Relaxed structures: CaPdMnGe2

Films of CaPdMnGe2 with (100) faces were cut to different thicknesses. Each has the bulk's composition, and bare surfaces. The in-plane lattice was held at the bulk's, and all atoms relaxed.

CaPdMnGe2 (I-4m2), spin-polarized, relaxed in PBEsol:
{"group": "I-4m2", "cell": {"a": 4.136, "c": 10.444}, "sites": [["Ca", "2a", 0, 0, 0], ["Ge", "4e", 0, 0, 0.379], ["Mn", "2c", 0, 0.5, 0.25], ["Pd", "2d", 0, 0.5, 0.75]]}

The (100) surface of CaPdMnGe2 (I-4m2), 4.1 Å film, spin-polarized, relaxed in r2SCAN:
10
Lattice="4.1955 0 0 0 10.6368 0 0 0 15.0678" pbc="T T F"
Mn 0 2.314 5.775
Ge 2.098 0.82 5.885
Ca 2.098 5.942 6.816
Ge 2.098 9.279 7.06
Pd 2.098 2.918 7.302
Pd 0 8.237 7.766
Ge 0 3.96 8.008
Ca 0 0.624 8.252
Ge 0 6.138 9.182
Mn 2.098 7.633 9.293

The (100) surface of CaPdMnGe2 (I-4m2), 4.1 Å film, spin-polarized, relaxed in PBEsol:
10
Lattice="4.1354 0 0 0 10.4476 0 0 0 15.0678" pbc="T T F"
Ge 2.068 1.04 5.93
Mn 0 2.42 6.173
Ca 2.068 5.603 6.769
Ge 2.068 9.119 6.792
Pd 0 7.938 7.283
Pd 2.068 2.714 7.785
Ca 0 0.379 8.299
Ge 0 3.895 8.276
Mn 2.068 7.644 8.894
Ge 0 6.263 9.137

The (100) surface of CaPdMnGe2 (I-4m2), 6.2 Å film, spin-polarized, relaxed in r2SCAN:
15
Lattice="4.1955 0 0 0 10.6368 0 0 0 17.1356" pbc="T T F"
Ge 2.098 1.242 6.38
Ge 2.098 9.377 6.367
Mn 0 2.528 6.568
Ca 2.098 5.39 6.645
Pd 0 8.121 6.733
Ca 0 0.002 8.568
Pd 2.098 2.613 8.568
Ge 0 4.014 8.568
Ge 0 6.502 8.568
Mn 2.098 8.008 8.568
Pd 0 8.121 10.403
Ca 2.098 5.39 10.491
Mn 0 2.528 10.568
Ge 2.098 1.242 10.755
Ge 2.098 9.377 10.768

The (100) surface of CaPdMnGe2 (I-4m2), 6.2 Å film, spin-polarized, relaxed in PBEsol:
15
Lattice="4.1354 0 0 0 10.4476 0 0 0 17.1356" pbc="T T F"
Ge 2.068 1.281 6.356
Ge 2.068 9.202 6.486
Mn 0 2.487 6.647
Ca 2.068 5.287 6.632
Pd 0 7.933 6.701
Pd 2.068 2.563 8.568
Ge 0 3.948 8.568
Ge 0 6.417 8.568
Mn 2.068 7.841 8.568
Ca 0 10.432 8.568
Pd 0 7.933 10.435
Mn 0 2.487 10.488
Ca 2.068 5.287 10.503
Ge 2.068 9.202 10.649
Ge 2.068 1.281 10.78

The (100) surface of CaPdMnGe2 (I-4m2), 8.3 Å film, spin-polarized, relaxed in r2SCAN:
20
Lattice="4.1955 0 0 0 10.6368 0 0 0 19.2034" pbc="T T F"
Ge 2.098 1.222 6.286
Ge 2.098 9.326 6.371
Mn 0 2.524 6.5
Ca 2.098 5.481 6.681
Pd 0 8.092 6.761
Pd 2.098 2.628 8.453
Ge 0 4.051 8.481
Ca 0 10.62 8.495
Mn 2.098 8.004 8.608
Ge 0 6.555 8.672
Ge 2.098 1.236 10.531
Mn 0 2.685 10.595
Ca 2.098 5.302 10.709
Ge 2.098 9.37 10.723
Pd 0 7.946 10.75
Pd 2.098 2.774 12.442
Ca 0 0.163 12.523
Mn 2.098 7.843 12.703
Ge 0 4.007 12.832
Ge 0 6.54 12.918

The (100) surface of CaPdMnGe2 (I-4m2), 8.3 Å film, spin-polarized, relaxed in PBEsol:
20
Lattice="4.1354 0 0 0 10.4476 0 0 0 19.2034" pbc="T T F"
Ge 2.068 1.267 6.273
Ge 2.068 9.162 6.485
Mn 0 2.502 6.611
Ca 2.068 5.353 6.72
Pd 0 7.913 6.748
Pd 2.068 2.586 8.459
Ca 0 10.421 8.497
Ge 0 3.959 8.592
Mn 2.068 7.827 8.578
Ge 0 6.471 8.692
Ge 2.068 1.247 10.512
Mn 0 2.603 10.626
Ge 2.068 9.183 10.611
Ca 2.068 5.197 10.706
Pd 0 7.81 10.744
Ca 0 0.129 12.484
Pd 2.068 2.689 12.456
Mn 2.068 7.726 12.592
Ge 0 3.938 12.718
Ge 0 6.491 12.93
